Relaxed structures from a DFT study of Au on Hf's site in HfO2 (Pca21)

They can include metastable forms and reference structures, such as a clean host or a free molecule. Learned potentials proposed many of the starting structures, and made any amorphous part.

A periodic cell (AuHf31O64, charge -2, net moment 1 μB), relaxed in DD-RSH-CAM:
96
Lattice="10.4923 0 0 5.2462 -10.0601 0 5.2462 0 -10.1175" pbc="T T T"
Hf 18.541 -6.21 -10.109
Hf 10.636 -3.861 -10.114
Hf 15.917 -3.868 -10.102
Au 10.729 -8.708 -9.966
O 14.526 -9.895 -8.879
O 19.695 -9.888 -8.876
O 9.253 -4.827 -8.851
O 11.873 -0.201 -8.883
O 11.87 -5.273 -8.828
O 17.131 -5.226 -8.835
O 14.511 -4.857 -8.844
O 6.669 -0.169 -8.837
O 16.44 -7.897 -8.307
O 8.582 -7.182 -8.275
O 13.784 -7.225 -8.314
O 5.952 -2.855 -8.304
O 11.206 -2.882 -8.32
O 8.578 -2.177 -8.301
O 13.83 -2.193 -8.304
Hf 18.202 -8.903 -7.63
O 11.161 -7.975 -7.565
Hf 15.564 -6.211 -7.581
Hf 7.694 -3.855 -7.586
Hf 12.942 -3.869 -7.574
Hf 10.32 -1.188 -7.613
Hf 5.08 -1.132 -7.633
Hf 12.951 -8.908 -7.527
Hf 10.292 -6.204 -7.489
O 9.109 -9.862 -6.352
O 11.733 -0.193 -6.377
O 14.368 -9.901 -6.348
O 6.438 -5.215 -6.317
O 11.714 -5.219 -6.28
O 9.066 -4.851 -6.31
O 14.325 -4.851 -6.32
O 6.508 -0.265 -6.308
O 7.19 -7.894 -5.803
O 15.055 -7.197 -5.796
O 7.18 -2.888 -5.766
O 12.414 -2.858 -5.783
O 4.549 -2.169 -5.805
O 9.802 -2.189 -5.803
O 9.789 -7.11 -5.6
O 12.576 -8.005 -5.524
Hf 15.932 -8.902 -5.09
Hf 10.713 -8.85 -5.127
Hf 5.42 -3.84 -5.051
Hf 8.057 -1.189 -5.054
Hf 13.312 -1.164 -5.08
Hf 8.018 -6.217 -5.008
Hf 13.315 -6.208 -5.004
Hf 10.668 -3.846 -5.016
O 11.906 -0.161 -3.88
O 9.296 -9.87 -3.836
O 14.548 -9.875 -3.842
O 6.669 -5.187 -3.777
O 11.924 -5.206 -3.771
O 14.552 -4.859 -3.79
O 9.291 -4.847 -3.777
O 6.66 -0.202 -3.798
O 5.965 -7.875 -3.31
O 5.958 -2.841 -3.258
O 3.338 -2.177 -3.282
O 8.601 -2.212 -3.3
O 11.172 -7.906 -3.223
O 8.552 -7.187 -3.199
O 13.837 -7.184 -3.203
O 11.207 -2.856 -3.238
Hf 5.081 -1.145 -2.551
Hf 7.676 -8.924 -2.533
Hf 12.942 -8.898 -2.548
Hf 5.091 -6.231 -2.497
Hf 10.316 -6.225 -2.523
Hf 7.706 -3.841 -2.519
Hf 12.948 -3.839 -2.502
Hf 10.33 -1.142 -2.487
O 14.174 -10.058 -1.413
O 1.414 -0.403 -1.415
O 9.123 -9.836 -1.282
O 6.457 -5.191 -1.252
O 11.704 -5.232 -1.26
O 3.837 -4.819 -1.268
O 9.075 -4.844 -1.258
O 6.411 -0.177 -1.275
O 7.199 -7.842 -0.802
O 12.419 -7.909 -0.708
O 9.802 -7.172 -0.691
O 4.505 -7.111 -0.733
O 1.942 -2.926 -0.666
O 7.146 -2.859 -0.729
O 4.525 -2.171 -0.743
O 9.797 -2.204 -0.715
Hf 10.653 -8.889 -0.014
Hf 8.032 -6.201 -0.002
Hf 2.783 -1.153 -0.031
Hf 8.034 -1.169 -0.016

A periodic cell (AuHf31O64, charge -3), relaxed in DD-RSH-CAM:
96
Lattice="10.4923 0 0 5.2462 -10.0601 0 5.2462 0 -10.1175" pbc="T T T"
Hf 13.267 -6.193 -10.116
Hf 15.914 -3.873 -10.09
Hf 10.628 -3.831 -10.109
Hf 13.305 -1.151 -10.102
Au 11.097 -8.151 -9.674
O 14.503 -9.897 -8.871
O 9.275 -4.866 -8.857
O 14.524 -4.883 -8.851
O 11.838 -0.218 -8.884
O 19.642 -9.957 -8.805
O 11.891 -5.234 -8.819
O 17.137 -5.239 -8.843
O 6.726 -0.358 -8.705
O 16.431 -7.921 -8.301
O 8.562 -7.189 -8.281
O 13.768 -7.238 -8.307
O 5.938 -2.904 -8.282
O 11.213 -2.88 -8.3
O 13.848 -2.255 -8.316
O 8.619 -2.241 -8.323
Hf 18.22 -8.938 -7.642
O 11.066 -8.072 -7.588
Hf 15.566 -6.233 -7.593
Hf 7.684 -3.868 -7.592
Hf 12.95 -3.878 -7.571
Hf 10.309 -1.2 -7.617
Hf 5.08 -1.13 -7.63
Hf 12.927 -8.952 -7.533
Hf 10.279 -6.206 -7.498
O 11.734 -0.218 -6.379
O 9.104 -9.872 -6.309
O 14.347 -9.922 -6.347
O 6.436 -5.234 -6.317
O 11.701 -5.232 -6.284
O 9.067 -4.865 -6.321
O 14.329 -4.863 -6.327
O 6.484 -0.261 -6.24
O 7.195 -7.91 -5.818
O 15.043 -7.219 -5.822
O 7.184 -2.89 -5.774
O 12.418 -2.879 -5.767
O 4.542 -2.192 -5.793
O 9.8 -2.195 -5.794
O 12.531 -7.979 -5.596
O 9.798 -7.122 -5.638
Hf 10.702 -8.864 -5.087
Hf 15.933 -8.911 -5.11
Hf 5.426 -3.855 -5.054
Hf 13.315 -1.186 -5.072
Hf 8.022 -6.237 -5.019
Hf 13.308 -6.214 -5.031
Hf 10.667 -3.847 -5.008
Hf 8.053 -1.194 -5.026
O 11.904 -0.182 -3.88
O 9.311 -9.895 -3.819
O 14.565 -9.881 -3.835
O 6.698 -5.174 -3.783
O 11.928 -5.206 -3.775
O 9.3 -4.852 -3.778
O 14.557 -4.861 -3.796
O 6.687 -0.18 -3.76
O 5.975 -7.859 -3.398
O 8.611 -7.225 -3.282
O 13.831 -7.201 -3.286
O 5.958 -2.827 -3.271
O 3.335 -2.174 -3.261
O 8.601 -2.213 -3.286
O 11.191 -7.896 -3.222
O 11.2 -2.85 -3.233
Hf 7.679 -8.929 -2.578
Hf 12.971 -8.879 -2.505
Hf 5.089 -6.25 -2.511
Hf 10.314 -6.227 -2.52
Hf 7.695 -3.832 -2.507
Hf 12.944 -3.838 -2.502
Hf 5.089 -1.148 -2.521
Hf 10.339 -1.124 -2.456
O 1.382 -0.317 -1.377
O 8.935 0 -1.395
O 9.102 -9.815 -1.276
O 11.701 -5.224 -1.263
O 6.41 -5.147 -1.25
O 3.824 -4.77 -1.26
O 9.058 -4.846 -1.262
O 6.407 -0.163 -1.261
O 7.227 -7.652 -1.087
O 4.368 -7.16 -0.909
O 12.376 -7.903 -0.703
O 9.802 -7.161 -0.679
O 1.921 -2.899 -0.676
O 7.136 -2.836 -0.728
O 9.796 -2.213 -0.711
O 4.523 -2.142 -0.731
Hf 10.638 -8.892 -0.007
Hf 13.315 -6.222 -0.015
Hf 2.742 -1.132 -0.018
